Relaxed structures: GeBiSbS4

Biaxial strain was applied to a sheet of GeBiSbS4 in its plane. Positive strain is tensile. Only the atoms relaxed in the strained cells.

A sheet of GeBiSbS4, +0.8% biaxial strain in its plane, relaxed in LDA (VASP):
7
Lattice="-3.8529 0 0 1.9265 -3.3367 0 0 0 22.6275" pbc="T T F"
S 0 0 6.468
Sb -1.926 -1.112 7.883
S 0 -2.224 9.667
Bi 0 0 11.554
S -1.926 -1.112 13.117
Ge 0 -2.224 15.083
S 0 0 16.193

A sheet of GeBiSbS4, +1.6% biaxial strain in its plane, relaxed in LDA (VASP):
7
Lattice="-3.8835 0 0 1.9418 -3.3632 0 0 0 22.6275" pbc="T T F"
S 0 0 6.509
Sb -1.942 -1.121 7.907
S 0 -2.242 9.681
Bi 0 0 11.552
S -1.942 -1.121 13.097
Ge 0 -2.242 15.063
S 0 0 16.156

A sheet of GeBiSbS4, +3.2% biaxial strain in its plane, relaxed in LDA (VASP):
7
Lattice="-3.9447 0 0 1.9723 -3.4162 0 0 0 22.6275" pbc="T T F"
S 0 0 6.59
Sb -1.972 -1.139 7.956
S 0 -2.277 9.707
Bi 0 0 11.549
S -1.972 -1.139 13.054
Ge 0 -2.277 15.024
S 0 0 16.085
